Relaxed structures: MgZnO2

A uniaxial stress strained MgZnO2 along [0001]. Positive strain is tensile. The atoms and the rest of the lattice relaxed, so that the only stress is the imposed one.

MgZnO2 (P3m1), -1.5% uniaxial strain along [0001], relaxed in PBEsol (VASP):
{"group": "P3m1", "cell": {"a": 3.283, "c": 5.053}, "sites": [["Mg", "1a", 0, 0, 0.5094], ["O", "1a", 0, 0, 0.1162], ["O", "1b", "1/3", "2/3", 0.611], ["Zn", "1b", "1/3", "2/3", 0.0028]]}

MgZnO2 (P3m1), +3% uniaxial strain along [0001], other dimensions held, relaxed in PBEsol (VASP):
{"group": "P3m1", "cell": {"a": 3.267, "c": 5.284}, "sites": [["Mg", "1a", 0, 0, 0.5034], ["O", "1a", 0, 0, 0.1224], ["O", "1b", "1/3", "2/3", 0.6177], ["Zn", "1b", "1/3", "2/3", 0.9959]]}
